Relaxed structures: PtSn

In PtSn, every Sn atom was replaced by Ge, Sb or Pb. Each began in the structure of PtSn, and the atoms and the lattice relaxed within its symmetry.

PtPb (P63/mmc), relaxed in r2SCAN (VASP):
{"group": "P6_3/mmc", "cell": {"a": 4.333, "c": 5.517}, "sites": [["Pb", "2c", "1/3", "2/3", 0.25], ["Pt", "2a", 0, 0, 0]]}

PtPb (P63/mmc), held on the lattice of PtSn, relaxed in r2SCAN (VASP):
{"group": "P6_3/mmc", "cell": {"a": 4.141, "c": 5.481}, "sites": [["Pb", "2c", "1/3", "2/3", 0.25], ["Pt", "2a", 0, 0, 0]]}

PtPb (P63/mmc), held on the lattice of PtSn, relaxed in PBE (VASP):
{"group": "P6_3/mmc", "cell": {"a": 4.184, "c": 5.511}, "sites": [["Pb", "2c", "1/3", "2/3", 0.25], ["Pt", "2a", 0, 0, 0]]}
